Computed properties of Pt4Pd3In (I4/mmm)

This crystal was modelled from Pt4Pd3Al (I4/mmm) by replacing Al by In.

How was it computed?
We optimised the atoms and lattice with plane-wave r2SCAN in our DFT code, keeping the symmetry. For comparison we relaxed it with the hybrid HSE06 (our DFT code), PBEsol (our DFT code) and the machine-learned potential SevenNet-0.

Computing times, on virtual CPUs of a shared AMD EPYC server
Method | k-points | One run
r2SCAN (our DFT code) | 10×10×10 | 94 s on 1 CPU
r2SCAN (VASP) | 10×10×10 | not given
PBEsol (our DFT code) | 10×10×10 | 75 s on 1 CPU
r2SCAN+D3(BJ)-ATM+SOC (our DFT code) | 10×10×10 | 76 s on 4 CPUs
HSE06 (our DFT code) | 8×8×8 | 56 s on 12 CPUs
SevenNet-0 | n/a | under 1 s on 1 CPU
One run is the wall time to compute the 8-atom cell from scratch, at fixed geometry with those k-points, plus any analysis of its bands, orbitals and charges, which differs between methods.

HSE06 tends to make a metal's bands too wide and its moments too large, so a GGA is often nearer to measurement. The density of states is a broadened average over interpolated bands, and can be 20% or more from the value at the Fermi level itself.

Where are the atoms?
data_Pt4Pd3In
_symmetry_space_group_name_H-M 'I4/mmm'
_symmetry_Int_Tables_number 139
_cell_length_a 3.939
_cell_length_b 3.939
_cell_length_c 16.056
_cell_angle_alpha 90
_cell_angle_beta 90
_cell_angle_gamma 90
loop_
_atom_site_label
_atom_site_fract_x
_atom_site_fract_y
_atom_site_fract_z
In1 0 0 0.5
Pd1 0 0 0
Pd2 0 0 0.2486
Pt1 0 0.5 0.1268

What is known of its stability?
At 0 K, r2SCAN finds no imaginary vibration at the zone centre.

What does the calculation predict?
Property | r2SCAN | HSE06 | PBEsol | SevenNet-0
Formation energy (eV/atom) | −0.250 | −0.299 | −0.217 | −0.225
Volume per atom (Å³) | 15.57 | 15.47 | 15.27 | 16.14
Bulk modulus (GPa) | n/a | n/a | 228 | 194
Density of states at E_F (states/eV per atom) | 1.19 | 0.90 | 1.26 | n/a
Shear modulus (GPa) | n/a | n/a | 60 | 47
Debye temperature from elasticity (K) | n/a | n/a | 259 | 232
Highest phonon at Γ (cm⁻¹) | 199 | 206 | 207 | 152

It has no band gap in r2SCAN, and the states at the Fermi level are mainly Pt d and Pd d. It has none in HSE06 either.